Relaxed structures: Ba2BiNbO6

In Ba2BiNbO6, every Bi atom was replaced by Al, Sc or Sb. Each began in the structure of Ba2BiNbO6, and the atoms and the lattice relaxed within its symmetry.

Ba2BiNbO6 (C2/m), relaxed in SCAN+rVV10 (VASP):
{"group": "C2/m", "cell": {"a": 10.421, "b": 6.019, "c": 6.098, "beta": 125.28}, "sites": [["Ba", "4i", 0.2485, 0, 0.7434], ["Bi", "2a", 0, 0, 0], ["Nb", "2d", 0, 0.5, 0.5], ["O", "4i", 0.2288, 0.5, 0.7954], ["O", "8j", 0.0363, 0.2673, 0.3091]]}

Ba2BiNbO6 (C2/m), relaxed in r2SCAN+D3(BJ)-ATM (our DFT code):
{"group": "C2/m", "cell": {"a": 10.435, "b": 6.029, "c": 6.1, "beta": 125.3}, "sites": [["Ba", "4i", 0.2489, 0, 0.7441], ["Bi", "2a", 0, 0, 0], ["Nb", "2d", 0, 0.5, 0.5], ["O", "4i", 0.2291, 0.5, 0.7945], ["O", "8j", 0.0356, 0.2673, 0.3079]]}

Ba2AlNbO6 (Fm-3m), relaxed in SCAN+rVV10 (VASP):
{"group": "Fm-3m", "cell": {"a": 7.948}, "sites": [["Al", "4a", 0, 0, 0], ["Ba", "8c", 0.25, 0.25, 0.25], ["Nb", "4b", 0, 0, 0.5], ["O", "24e", 0, 0, 0.2472]]}

Ba2ScNbO6 (Fm-3m), relaxed in r2SCAN+D3(BJ)-ATM (our DFT code):
{"group": "Fm-3m", "cell": {"a": 8.22}, "sites": [["Ba", "8c", 0.25, 0.25, 0.25], ["Nb", "4b", 0, 0, 0.5], ["O", "24e", 0, 0, 0.257], ["Sc", "4a", 0, 0, 0]]}

Ba2SbNbO6 (C2/m), unstable to distortion according to a learned potential, relaxed in PBEsol (our DFT code):
{"group": "C2/m", "cell": {"a": 10.308, "b": 5.946, "c": 6.026, "beta": 125.33}, "sites": [["Ba", "4i", 0.2492, 0, 0.7451], ["Nb", "2d", 0, 0.5, 0.5], ["O", "4i", 0.2325, 0.5, 0.7947], ["O", "8j", 0.0339, 0.2641, 0.3032], ["Sb", "2a", 0, 0, 0]]}

Ba2SbNbO6 (C2/m), unstable to distortion according to a learned potential, relaxed in SCAN+rVV10 (VASP):
{"group": "C2/m", "cell": {"a": 10.342, "b": 5.963, "c": 6.028, "beta": 125.39}, "sites": [["Ba", "4i", 0.2495, 0, 0.747], ["Nb", "2d", 0, 0.5, 0.5], ["O", "4i", 0.2331, 0.5, 0.7866], ["O", "8j", 0.0284, 0.2645, 0.297], ["Sb", "2a", 0, 0, 0]]}

Ba2SbNbO6 (C2/m), unstable to distortion according to a learned potential, relaxed in r2SCAN+D3(BJ)-ATM (our DFT code):
{"group": "C2/m", "cell": {"a": 10.359, "b": 5.974, "c": 6.037, "beta": 125.38}, "sites": [["Ba", "4i", 0.2495, 0, 0.7471], ["Nb", "2d", 0, 0.5, 0.5], ["O", "4i", 0.233, 0.5, 0.7867], ["O", "8j", 0.0286, 0.2646, 0.2972], ["Sb", "2a", 0, 0, 0]]}
